Relaxed structures: Y3RhSi3

In Y3RhSi3, one Rh atom in 4 was replaced by Ag or Pt. All runs used one cell of 28 atoms, in which the atoms and the lattice relaxed.

Y3RhSi3 (P-1), relaxed in SOGGA11 (VASP):
{"group": "P-1", "cell": {"a": 4.268, "b": 5.788, "c": 13.065, "alpha": 84.48, "beta": 80.61, "gamma": 68.37}, "sites": [["Rh", "2i", 0.2523, 0.0776, 0.4178], ["Si", "2i", 0.363, 0.7284, 0.5456], ["Si", "2i", 0.3813, 0.1604, 0.0766], ["Si", "2i", 0.4525, 0.8563, 0.239], ["Y", "2i", 0.024, 0.3297, 0.6222], ["Y", "2i", 0.1013, 0.7189, 0.0787], ["Y", "2i", 0.2415, 0.745, 0.7721]]}

Ag substituting for Rh in Y3RhSi3 (P-1), 1 in 4, relaxed in r2SCAN (our DFT code):
28
Lattice="-5.2878 2.1219 -0.008 5.2865 6.3626 0.0088 -0.4738 -2.1222 -12.7457" pbc="T T T"
Si 0.358 0.001 -11.774
Y -1.931 2.121 -11.76
Si 0.346 4.239 -11.778
Y 3.353 4.241 -11.743
Y -4.291 -0.006 -9.852
Y 0.992 2.125 -9.843
Si -1.115 -0.002 -9.746
Si -1.127 4.243 -9.748
Y -2.045 2.115 -7.977
Y 3.272 4.246 -7.937
Rh 0.139 0.015 -7.493
Rh 0.13 4.217 -7.5
Si 1.291 6.359 -6.998
Si 1.23 2.118 -6.938
Si -1.763 4.168 -5.853
Si -1.779 0.075 -5.846
Rh -0.598 2.119 -5.279
Ag -0.658 6.369 -5.137
Y -3.734 2.135 -4.818
Y 1.544 4.23 -4.805
Si 0.653 2.123 -3.012
Y -1.481 4.209 -2.889
Si 0.742 6.364 -2.898
Y 3.816 6.398 -2.883
Y -3.82 2.134 -0.995
Si -0.827 2.122 -0.959
Y 1.474 4.231 -0.997
Si -0.821 6.364 -0.971

Ag substituting for Rh in Y3RhSi3 (P-1), 1 in 4, relaxed in PBEsol (our DFT code):
28
Lattice="-5.2432 2.1003 -0.0107 5.2422 6.2983 0.0116 -0.4766 -2.1009 -12.6113" pbc="T T T"
Si 0.347 0.001 -11.656
Si 0.336 4.196 -11.663
Y -1.925 2.099 -11.631
Y 3.315 4.197 -11.614
Y -4.261 -0.007 -9.757
Y 0.978 2.103 -9.739
Si -1.119 -0.003 -9.636
Si -1.128 4.199 -9.64
Y -2.048 2.097 -7.9
Y 3.223 4.199 -7.859
Rh 0.121 0.011 -7.411
Rh 0.119 4.177 -7.418
Si 1.222 2.096 -6.868
Si 1.267 6.295 -6.923
Si -1.769 0.07 -5.783
Si -1.751 4.13 -5.786
Rh -0.59 2.098 -5.221
Ag -0.639 6.305 -5.095
Y -3.689 2.113 -4.758
Y 1.544 4.187 -4.744
Si 0.652 2.102 -2.985
Y -1.468 4.17 -2.857
Si 0.744 6.3 -2.876
Y 3.786 6.331 -2.851
Y -3.785 2.113 -0.989
Y 1.463 4.188 -0.988
Si -0.816 6.3 -0.954
Si -0.817 2.101 -0.943

Ag substituting for Rh in Y3RhSi3 (P-1), 1 in 4, relaxed in SOGGA11 (VASP):
28
Lattice="-5.3657 2.1486 -0.0054 5.3635 6.4402 0.0067 -0.4742 -2.1491 -12.9556" pbc="T T T"
Si 0.42 0.001 -11.954
Y -1.94 2.146 -11.957
Si 0.404 4.29 -11.96
Y 3.422 4.292 -11.939
Y -4.355 -0.008 -10.002
Y 1.007 2.151 -10.007
Si -1.119 -0.003 -9.892
Si -1.137 4.294 -9.891
Y -2.055 2.14 -8.102
Y 3.339 4.298 -8.061
Rh 0.16 0.017 -7.613
Rh 0.147 4.262 -7.62
Si 1.207 2.143 -7.076
Si 1.296 6.438 -7.13
Si -1.776 0.088 -5.938
Si -1.753 4.208 -5.946
Rh -0.61 2.145 -5.38
Ag -0.705 6.449 -5.18
Y -3.804 2.168 -4.919
Y 1.543 4.276 -4.901
Si 0.669 2.148 -3.082
Y -1.497 4.25 -2.937
Si 0.761 6.444 -2.947
Y 3.872 6.488 -2.933
Si -0.894 2.148 -0.98
Y -3.888 2.161 -1.003
Y 1.487 4.282 -1.01
Si -0.872 6.441 -1

Ag substituting for Rh in Y3RhSi3 (P-1), 1 in 4, relaxed in HSE06 (our DFT code):
28
Lattice="-5.2789 2.1173 -0.0127 5.2774 6.3479 0.0143 -0.4848 -2.1186 -12.7071" pbc="T T T"
Si 0.352 0.001 -11.735
Y -1.94 2.116 -11.726
Si 0.339 4.228 -11.738
Y 3.335 4.229 -11.701
Y -4.302 -0.008 -9.822
Y 0.971 2.118 -9.812
Si -1.126 -0.003 -9.714
Si -1.141 4.232 -9.713
Y -2.051 2.106 -7.952
Y 3.259 4.238 -7.908
Rh 0.131 0.019 -7.457
Rh 0.117 4.196 -7.465
Si 1.294 6.343 -6.981
Si 1.217 2.112 -6.917
Si -1.783 0.078 -5.828
Si -1.765 4.155 -5.839
Rh -0.597 2.114 -5.28
Ag -0.654 6.355 -5.13
Y -3.733 2.134 -4.81
Y 1.537 4.216 -4.79
Si 0.652 2.119 -3.005
Y -1.474 4.198 -2.88
Si 0.743 6.35 -2.889
Y 3.815 6.386 -2.868
Y -3.815 2.129 -0.994
Si -0.835 2.118 -0.958
Y 1.471 4.222 -0.993
Si -0.826 6.35 -0.971

Pt substituting for Rh in Y3RhSi3 (P-1), 1 in 4, relaxed in r2SCAN (our DFT code):
28
Lattice="-5.2795 2.1161 -0.0007 5.2787 6.3462 0.0021 -0.4563 -2.1176 -12.6997" pbc="T T T"
Si 0.372 -0.002 -11.736
Y -1.915 2.113 -11.704
Si 0.368 4.23 -11.741
Y 3.363 4.23 -11.703
Y -4.268 -0.005 -9.806
Y 1.007 2.116 -9.803
Si -1.099 -0.005 -9.696
Si -1.104 4.231 -9.7
Y -2.034 2.113 -7.939
Y 3.266 4.23 -7.913
Rh 0.155 4.211 -7.454
Rh 0.152 0.011 -7.449
Si 1.249 2.114 -6.899
Si 1.252 6.343 -6.914
Si -1.724 0.035 -5.814
Si -1.703 4.197 -5.816
Rh -0.596 2.116 -5.273
Pt -0.652 6.35 -5.165
Y -3.705 2.116 -4.78
Y 1.566 4.232 -4.775
Si 0.644 2.117 -3.015
Si 0.685 6.347 -2.964
Y -1.469 4.231 -2.898
Y 3.814 6.348 -2.9
Y -3.82 2.123 -1
Si -0.831 2.115 -0.966
Y 1.459 4.224 -0.996
Si -0.833 6.347 -0.959

Pt substituting for Rh in Y3RhSi3 (P-1), 1 in 4, relaxed in PBEsol (our DFT code):
28
Lattice="-5.2397 2.0958 -0.0032 5.2389 6.2853 0.0042 -0.4586 -2.0968 -12.5623" pbc="T T T"
Si 0.363 -0.001 -11.616
Y -1.908 2.093 -11.573
Si 0.361 4.189 -11.621
Y 3.33 4.189 -11.571
Y -4.238 -0.004 -9.708
Y 0.996 2.096 -9.699
Si -1.098 -0.005 -9.583
Si -1.102 4.192 -9.587
Y -2.037 2.094 -7.862
Y 3.218 4.188 -7.837
Rh 0.136 0.006 -7.358
Rh 0.139 4.176 -7.362
Si 1.238 2.093 -6.829
Si 1.243 6.283 -6.847
Si -1.721 0.034 -5.747
Si -1.704 4.157 -5.747
Rh -0.589 2.096 -5.214
Pt -0.628 6.289 -5.136
Y -3.662 2.098 -4.719
Y 1.568 4.188 -4.715
Si 0.64 2.096 -2.986
Y -1.458 4.191 -2.863
Si 0.685 6.285 -2.939
Y 3.785 6.285 -2.864
Y -3.788 2.103 -0.994
Y 1.452 4.184 -0.989
Si -0.823 2.095 -0.948
Si -0.826 6.286 -0.942

Pt substituting for Rh in Y3RhSi3 (P-1), 1 in 4, relaxed in SOGGA11 (VASP):
28
Lattice="-5.3312 2.1438 0.0021 5.3263 6.4191 0.0033 -0.4551 -2.1485 -12.9801" pbc="T T T"
Si 0.428 -0.01 -11.98
Y -1.921 2.127 -11.969
Si 0.41 4.274 -11.989
Y 3.408 4.277 -11.965
Y -4.298 -0.013 -9.997
Y 1.034 2.133 -10.026
Si -1.108 -0.011 -9.917
Si -1.11 4.271 -9.925
Y -2.018 2.128 -8.096
Y 3.351 4.276 -8.04
Rh 0.208 0.033 -7.697
Rh 0.209 4.22 -7.727
Si 1.227 2.139 -7.069
Si 1.172 6.406 -7.052
Si -1.606 4.257 -5.969
Si -1.651 0.03 -5.936
Rh -0.602 2.142 -5.379
Pt -0.788 6.43 -5.076
Y -3.799 2.107 -4.922
Y 1.535 4.317 -4.903
Si 0.654 2.14 -3.099
Y -1.5 4.284 -2.978
Si 0.681 6.428 -2.985
Y 3.829 6.425 -2.956
Si -0.892 2.142 -1.006
Y -3.87 2.158 -1.017
Y 1.459 4.267 -1.001
Si -0.882 6.423 -0.971

Pt substituting for Rh in Y3RhSi3 (P-1), 1 in 4, relaxed in HSE06 (our DFT code):
28
Lattice="-5.2763 2.1103 -0.0055 5.2761 6.3304 0.0071 -0.4678 -2.1126 -12.6408" pbc="T T T"
Si 0.372 -0.001 -11.677
Si 0.367 4.219 -11.684
Y -1.924 2.107 -11.648
Y 3.351 4.218 -11.643
Y -4.282 -0.005 -9.767
Y 0.99 2.111 -9.757
Si -1.107 -0.006 -9.64
Si -1.112 4.221 -9.644
Y -2.039 2.108 -7.905
Y 3.248 4.218 -7.878
Rh 0.147 0.006 -7.379
Rh 0.147 4.207 -7.379
Si 1.233 2.108 -6.862
Si 1.26 6.329 -6.885
Si -1.731 0.037 -5.791
Si -1.715 4.182 -5.79
Rh -0.605 2.112 -5.271
Pt -0.643 6.331 -5.19
Y -3.702 2.113 -4.758
Y 1.567 4.217 -4.748
Si 0.64 2.111 -3.007
Si 0.68 6.33 -2.963
Y -1.462 4.22 -2.884
Y 3.817 6.331 -2.883
Y -3.82 2.117 -1
Si -0.841 2.109 -0.965
Y 1.456 4.214 -0.992
Si -0.844 6.33 -0.958
